Relaxed structures: C5H5FIN

Hydrostatic pressure was applied to C5H5FIN. The atoms and the lattice relaxed at each pressure.

C5H5FIN (P21/m), relaxed in HSE06+D3 (VASP):
{"group": "P2_1/m", "cell": {"a": 6.795, "b": 6.327, "c": 8.718, "beta": 104.63}, "sites": [["C", "2e", 0.0289, 0.75, 0.4386], ["C", "2e", 0.0521, 0.75, 0.1742], ["C", "2e", 0.1502, 0.75, 0.3322], ["C", "2e", 0.1818, 0.25, 0.6142], ["C", "2e", 0.2688, 0.25, 0.7746], ["F", "2e", 0.149, 0.75, 0.0604], ["H", "2e", 0.103, 0.75, 0.5643], ["H", "2e", 0.221, 0.25, 0.9982], ["H", "2e", 0.2765, 0.25, 0.5312], ["H", "2e", 0.314, 0.75, 0.3706], ["H", "2e", 0.4304, 0.25, 0.8284], ["I", "2e", 0.439, 0.25, 0.2506], ["N", "2e", 0.1497, 0.25, 0.8759]]}

C5H5FIN (P21/m), relaxed in r2SCAN+D3(BJ) (our DFT code):
{"group": "P2_1/m", "cell": {"a": 6.743, "b": 6.199, "c": 8.696, "beta": 104.46}, "sites": [["C", "2e", 0.0296, 0.75, 0.4403], ["C", "2e", 0.0573, 0.75, 0.1758], ["C", "2e", 0.154, 0.75, 0.3347], ["C", "2e", 0.1827, 0.25, 0.6141], ["C", "2e", 0.2687, 0.25, 0.7751], ["F", "2e", 0.156, 0.75, 0.0627], ["H", "2e", 0.1022, 0.75, 0.5664], ["H", "2e", 0.2169, 0.25, 0.9987], ["H", "2e", 0.2797, 0.25, 0.5319], ["H", "2e", 0.3188, 0.75, 0.3739], ["H", "2e", 0.4308, 0.25, 0.8302], ["I", "2e", 0.4414, 0.25, 0.2495], ["N", "2e", 0.1463, 0.25, 0.8759]]}

C5H5FIN (P21/m), at 1.5 GPa, relaxed in HSE06+D3 (VASP):
{"group": "P2_1/m", "cell": {"a": 6.62, "b": 5.965, "c": 8.275, "beta": 102.34}, "sites": [["C", "2e", 0.0316, 0.75, 0.4406], ["C", "2e", 0.0676, 0.75, 0.1646], ["C", "2e", 0.161, 0.75, 0.3288], ["C", "2e", 0.1813, 0.25, 0.6131], ["C", "2e", 0.2636, 0.25, 0.7801], ["F", "2e", 0.1708, 0.75, 0.0441], ["H", "2e", 0.102, 0.75, 0.5715], ["H", "2e", 0.2073, 0.25, 0.0127], ["H", "2e", 0.282, 0.25, 0.5257], ["H", "2e", 0.3269, 0.75, 0.3684], ["H", "2e", 0.4263, 0.25, 0.8362], ["I", "2e", 0.4587, 0.25, 0.2516], ["N", "2e", 0.1369, 0.25, 0.8863]]}

C5H5FIN (P21/m), at 1.5 GPa, relaxed in rVV10 (our DFT code):
{"group": "P2_1/m", "cell": {"a": 6.568, "b": 5.872, "c": 8.211, "beta": 101.35}, "sites": [["C", "2e", 0.0315, 0.75, 0.4407], ["C", "2e", 0.0814, 0.75, 0.163], ["C", "2e", 0.1688, 0.75, 0.3299], ["C", "2e", 0.1829, 0.25, 0.617], ["C", "2e", 0.26, 0.25, 0.7864], ["F", "2e", 0.1928, 0.75, 0.0421], ["H", "2e", 0.097, 0.75, 0.5734], ["H", "2e", 0.1922, 0.25, 0.0204], ["H", "2e", 0.2891, 0.25, 0.5303], ["H", "2e", 0.3357, 0.75, 0.3727], ["H", "2e", 0.4228, 0.25, 0.8455], ["I", "2e", 0.4635, 0.25, 0.2525], ["N", "2e", 0.1254, 0.25, 0.892]]}

C5H5FIN (P21/m), at 1.5 GPa, relaxed in r2SCAN+D3(BJ) (our DFT code):
{"group": "P2_1/m", "cell": {"a": 6.565, "b": 5.891, "c": 8.207, "beta": 101.78}, "sites": [["C", "2e", 0.0307, 0.75, 0.441], ["C", "2e", 0.0792, 0.75, 0.165], ["C", "2e", 0.1669, 0.75, 0.3315], ["C", "2e", 0.1831, 0.25, 0.6171], ["C", "2e", 0.2598, 0.25, 0.7859], ["F", "2e", 0.1882, 0.75, 0.0465], ["H", "2e", 0.096, 0.75, 0.5733], ["H", "2e", 0.1936, 0.25, 0.018], ["H", "2e", 0.2886, 0.25, 0.5317], ["H", "2e", 0.3333, 0.75, 0.3741], ["H", "2e", 0.4221, 0.25, 0.8456], ["I", "2e", 0.4594, 0.25, 0.2506], ["N", "2e", 0.1264, 0.25, 0.8901]]}

C5H5FIN (P21/m), at 3 GPa, relaxed in HSE06+D3 (VASP):
{"group": "P2_1/m", "cell": {"a": 6.523, "b": 5.765, "c": 8.001, "beta": 101.33}, "sites": [["C", "2e", 0.0334, 0.75, 0.4415], ["C", "2e", 0.0833, 0.75, 0.1594], ["C", "2e", 0.1705, 0.75, 0.329], ["C", "2e", 0.1807, 0.25, 0.617], ["C", "2e", 0.2566, 0.25, 0.7894], ["F", "2e", 0.1934, 0.75, 0.0369], ["H", "2e", 0.0987, 0.75, 0.5768], ["H", "2e", 0.19, 0.25, 0.0262], ["H", "2e", 0.287, 0.25, 0.5288], ["H", "2e", 0.3375, 0.75, 0.3727], ["H", "2e", 0.4194, 0.25, 0.8501], ["I", "2e", 0.4637, 0.25, 0.2539], ["N", "2e", 0.1224, 0.25, 0.896]]}

C5H5FIN (P21/m), at 3 GPa, relaxed in rVV10 (our DFT code):
{"group": "P2_1/m", "cell": {"a": 6.529, "b": 5.674, "c": 7.969, "beta": 100.73}, "sites": [["C", "2e", 0.0328, 0.75, 0.441], ["C", "2e", 0.0909, 0.75, 0.157], ["C", "2e", 0.1742, 0.75, 0.3287], ["C", "2e", 0.1813, 0.25, 0.62], ["C", "2e", 0.2545, 0.25, 0.7943], ["F", "2e", 0.206, 0.75, 0.0336], ["H", "2e", 0.0951, 0.75, 0.5777], ["H", "2e", 0.1811, 0.25, 0.0331], ["H", "2e", 0.2908, 0.25, 0.5322], ["H", "2e", 0.3411, 0.75, 0.3742], ["H", "2e", 0.4168, 0.25, 0.8567], ["I", "2e", 0.4683, 0.25, 0.2557], ["N", "2e", 0.1159, 0.25, 0.9013]]}

C5H5FIN (P21/m), at 3 GPa, relaxed in r2SCAN+D3(BJ) (our DFT code):
{"group": "P2_1/m", "cell": {"a": 6.522, "b": 5.679, "c": 7.943, "beta": 101.02}, "sites": [["C", "2e", 0.0319, 0.75, 0.4413], ["C", "2e", 0.0894, 0.75, 0.1583], ["C", "2e", 0.1726, 0.75, 0.33], ["C", "2e", 0.1816, 0.25, 0.6204], ["C", "2e", 0.2539, 0.25, 0.7944], ["F", "2e", 0.2027, 0.75, 0.0372], ["H", "2e", 0.0936, 0.75, 0.5779], ["H", "2e", 0.1815, 0.25, 0.0317], ["H", "2e", 0.2906, 0.25, 0.5336], ["H", "2e", 0.339, 0.75, 0.3754], ["H", "2e", 0.4155, 0.25, 0.8575], ["I", "2e", 0.4656, 0.25, 0.2544], ["N", "2e", 0.1161, 0.25, 0.9002]]}

C5H5FIN (P21/m), at 4.5 GPa, relaxed in HSE06+D3 (VASP):
{"group": "P2_1/m", "cell": {"a": 6.499, "b": 5.602, "c": 7.794, "beta": 100.88}, "sites": [["C", "2e", 0.0338, 0.75, 0.443], ["C", "2e", 0.0893, 0.75, 0.155], ["C", "2e", 0.1737, 0.75, 0.3288], ["C", "2e", 0.1799, 0.25, 0.6181], ["C", "2e", 0.2532, 0.25, 0.7948], ["F", "2e", 0.202, 0.75, 0.0301], ["H", "2e", 0.0969, 0.75, 0.5818], ["H", "2e", 0.1829, 0.25, 0.0362], ["H", "2e", 0.2885, 0.25, 0.5286], ["H", "2e", 0.3405, 0.75, 0.3747], ["H", "2e", 0.4155, 0.25, 0.858], ["I", "2e", 0.4689, 0.25, 0.2562], ["N", "2e", 0.1163, 0.25, 0.903]]}

C5H5FIN (P21/m), at 4.5 GPa, relaxed in rVV10 (our DFT code):
{"group": "P2_1/m", "cell": {"a": 6.514, "b": 5.527, "c": 7.795, "beta": 100.44}, "sites": [["C", "2e", 0.031, 0.75, 0.4399], ["C", "2e", 0.0943, 0.75, 0.1511], ["C", "2e", 0.1749, 0.75, 0.3265], ["C", "2e", 0.1825, 0.25, 0.624], ["C", "2e", 0.253, 0.25, 0.8021], ["F", "2e", 0.2121, 0.75, 0.0263], ["H", "2e", 0.091, 0.75, 0.5797], ["H", "2e", 0.1762, 0.25, 0.0446], ["H", "2e", 0.2939, 0.25, 0.5355], ["H", "2e", 0.3415, 0.75, 0.3741], ["H", "2e", 0.4147, 0.25, 0.8669], ["I", "2e", 0.4728, 0.25, 0.2607], ["N", "2e", 0.1122, 0.25, 0.91]]}

C5H5FIN (P21/m), at 4.5 GPa, relaxed in r2SCAN+D3(BJ) (our DFT code):
{"group": "P2_1/m", "cell": {"a": 6.519, "b": 5.521, "c": 7.747, "beta": 100.73}, "sites": [["C", "2e", 0.0336, 0.75, 0.4422], ["C", "2e", 0.0943, 0.75, 0.153], ["C", "2e", 0.1756, 0.75, 0.3288], ["C", "2e", 0.1792, 0.25, 0.6217], ["C", "2e", 0.2497, 0.25, 0.7998], ["F", "2e", 0.2091, 0.75, 0.0295], ["H", "2e", 0.0939, 0.75, 0.582], ["H", "2e", 0.1758, 0.25, 0.0421], ["H", "2e", 0.2894, 0.25, 0.5333], ["H", "2e", 0.3415, 0.75, 0.3759], ["H", "2e", 0.4107, 0.25, 0.8648], ["I", "2e", 0.4696, 0.25, 0.2573], ["N", "2e", 0.1107, 0.25, 0.9075]]}
